Relaxed structures: TiMo3S6Se2

One point defect at a time was put into TiMo3S6Se2: S vacancy (next to 2 Mo and 1 Ti); S-on-Se antisite; Mo vacancy (next to 6 S). The perfect cell has 24 atoms. Its lattice was held, and the atoms relaxed.

TiMo3S6Se2 (Pmm2), relaxed in r2SCAN+D3(BJ):
{"group": "Pmm2", "cell": {"a": 3.232, "b": 12.334, "c": 5.638}, "sites": [["Mo", "1b", 0, 0.5, 0.3305], ["Mo", "1c", 0.5, 0, 0.1624], ["Mo", "1d", 0.5, 0.5, 0.8426], ["S", "2g", 0, 0.1229, 0.3267], ["S", "2h", 0.5, 0.1239, 0.8309], ["S", "2h", 0.5, 0.3756, 0.1698], ["Se", "2g", 0, 0.3652, 0.669], ["Ti", "1a", 0, 0, 0.6719]]}

TiMo3S6Se2 (Pmm2), relaxed in rVV10:
{"group": "Pmm2", "cell": {"a": 3.279, "b": 12.422, "c": 5.721}, "sites": [["Mo", "1b", 0, 0.5, 0.3308], ["Mo", "1c", 0.5, 0, 0.163], ["Mo", "1d", 0.5, 0.5, 0.8435], ["S", "2g", 0, 0.1239, 0.3265], ["S", "2h", 0.5, 0.1242, 0.8303], ["S", "2h", 0.5, 0.3746, 0.1704], ["Se", "2g", 0, 0.3635, 0.6695], ["Ti", "1a", 0, 0, 0.6693]]}

A neutral S vacancy (next to 2 Mo and 1 Ti) in TiMo3S6Se2 (Pmm2), 24-atom cell, relaxed in r2SCAN+D3(BJ):
23
Lattice="6.4647 0 0 -3.2323 0 -5.6377 0 12.3338 0" pbc="T T T"
Mo -1.747 12.328 -4.756
Mo 1.747 12.328 -4.756
S -1.618 4.616 -4.738
S 1.618 4.616 -4.738
S -1.614 7.691 -4.736
S 1.614 7.691 -4.736
S 3.232 1.523 -3.752
Mo 0 6.151 -3.834
Mo 3.232 6.155 -3.832
S 3.232 10.774 -3.731
S 0 11.284 -3.663
Se 0 4.486 -1.928
Se 3.232 4.494 -1.924
Se 0 7.818 -1.931
Se 3.232 7.814 -1.921
Ti 3.232 12.297 -1.82
Ti 0 12.264 -1.563
S 1.643 1.537 -0.946
S 4.822 1.537 -0.946
Mo 1.615 6.154 -0.945
Mo 4.85 6.154 -0.945
S 1.627 10.717 -0.858
S 4.838 10.717 -0.858

A neutral S vacancy (next to 2 Mo and 1 Ti) in TiMo3S6Se2 (Pmm2), 24-atom cell, relaxed in rVV10:
23
Lattice="6.5574 0 0 -3.2787 0 -5.7209 0 12.4221 0" pbc="T T T"
S -1.642 4.634 -4.81
S 1.642 4.634 -4.81
S -1.637 7.756 -4.808
S 1.637 7.756 -4.808
Mo -1.777 12.419 -4.828
Mo 1.777 12.419 -4.828
Mo 0 6.191 -3.895
Mo 3.279 6.197 -3.893
S 3.279 1.55 -3.799
S 3.279 10.839 -3.774
S 0 11.382 -3.715
Se 0 4.495 -1.959
Se 3.279 4.504 -1.955
Se 0 7.892 -1.964
Se 3.279 7.887 -1.953
Ti 3.279 12.386 -1.843
Ti 0 12.354 -1.581
S 1.665 1.559 -0.957
S 4.892 1.559 -0.957
Mo 1.637 6.195 -0.959
Mo 4.92 6.195 -0.959
S 1.651 10.785 -0.871
S 4.906 10.785 -0.871

A neutral S-on-Se antisite in TiMo3S6Se2 (Pmm2), 24-atom cell, relaxed in r2SCAN+D3(BJ):
24
Lattice="6.4647 0 0 -3.2323 0 -5.6377 0 12.3338 0" pbc="T T T"
Mo -1.612 0.012 -4.723
Mo 1.612 0.012 -4.723
S -1.616 4.606 -4.689
S 1.616 4.606 -4.689
S -1.614 7.672 -4.69
S 1.614 7.672 -4.69
S 0 1.524 -3.783
S 3.232 1.519 -3.788
Mo 0 6.142 -3.767
Mo 3.232 6.141 -3.784
S 0 10.831 -3.785
S 3.232 10.833 -3.788
Se 3.232 4.479 -1.875
S 0 4.642 -1.875
Se 0 7.833 -1.875
Se 3.232 7.801 -1.873
Ti 0 0.01 -1.83
Ti 3.232 0.009 -1.828
S 1.614 1.545 -0.947
S 4.85 1.545 -0.947
Mo 1.602 6.141 -0.905
Mo 4.863 6.141 -0.905
S 1.617 10.81 -0.946
S 4.848 10.81 -0.946

A neutral S-on-Se antisite in TiMo3S6Se2 (Pmm2), 24-atom cell, relaxed in rVV10:
24
Lattice="6.5574 0 0 -3.2787 0 -5.7209 0 12.4221 0" pbc="T T T"
Mo -1.636 0.012 -4.784
Mo 1.636 0.012 -4.784
S -1.639 4.626 -4.758
S 1.639 4.626 -4.758
S -1.637 7.738 -4.759
S 1.637 7.738 -4.759
S 0 1.549 -3.837
S 3.279 1.543 -3.841
Mo 0 6.184 -3.823
Mo 3.279 6.184 -3.841
S 0 10.895 -3.839
S 3.279 10.896 -3.841
Ti 0 0.011 -1.871
Ti 3.279 0.009 -1.868
Se 3.279 4.489 -1.903
S 0 4.664 -1.903
Se 0 7.912 -1.903
Se 3.279 7.877 -1.901
S 1.638 1.559 -0.961
S 4.92 1.559 -0.961
S 1.64 10.884 -0.96
S 4.917 10.884 -0.96
Mo 1.624 6.184 -0.917
Mo 4.933 6.184 -0.917

A neutral Mo vacancy (next to 6 S) in TiMo3S6Se2 (Pmm2), 24-atom cell, relaxed in r2SCAN+D3(BJ) (doubtful: the cell, or its vacuum, may be too small for this result):
23
Lattice="6.4647 0 0 -3.2323 0 -5.6377 0 12.3338 0" pbc="T T T"
S -1.624 4.634 -4.702
S 1.608 4.648 -4.71
S -1.624 7.713 -4.704
S 1.608 7.714 -4.704
Mo 1.608 12.255 -4.739
S -0.116 11.046 -3.907
S 3.332 11.046 -3.907
Mo -0.009 6.172 -3.8
Mo 3.225 6.172 -3.8
S 0.57 1.7 -3.557
S 2.646 1.7 -3.557
Se -0.007 4.51 -1.883
Se 3.223 4.51 -1.883
Se -0.015 7.831 -1.896
Se 3.231 7.831 -1.896
Ti 0.074 12.234 -1.805
Ti 3.142 12.234 -1.805
S 1.608 10.578 -1.284
S 4.84 1.439 -1.004
Mo 1.608 6.176 -0.91
Mo 4.84 6.171 -0.912
S 4.84 10.734 -0.946
S 1.608 1.277 -0.649

A neutral Mo vacancy (next to 6 S) in TiMo3S6Se2 (Pmm2), 24-atom cell, relaxed in rVV10 (doubtful: the cell, or its vacuum, may be too small for this result):
23
Lattice="6.5574 0 0 -3.2787 0 -5.7209 0 12.4221 0" pbc="T T T"
S -1.648 4.659 -4.776
S 1.631 4.677 -4.787
S -1.648 7.784 -4.778
S 1.631 7.786 -4.779
Mo 1.631 12.317 -4.801
Mo -0.009 6.221 -3.863
Mo 3.272 6.221 -3.863
S -0.116 11.101 -3.946
S 3.378 11.101 -3.946
S 0.572 1.713 -3.62
S 2.69 1.713 -3.62
Se -0.009 4.527 -1.916
Se 3.271 4.527 -1.916
Se -0.013 7.912 -1.93
Se 3.275 7.912 -1.93
Ti 0.078 12.328 -1.832
Ti 3.184 12.328 -1.832
S 1.631 10.656 -1.263
S 4.91 1.449 -1.019
S 4.91 10.804 -0.961
Mo 1.631 6.225 -0.927
Mo 4.91 6.222 -0.93
S 1.631 1.29 -0.654
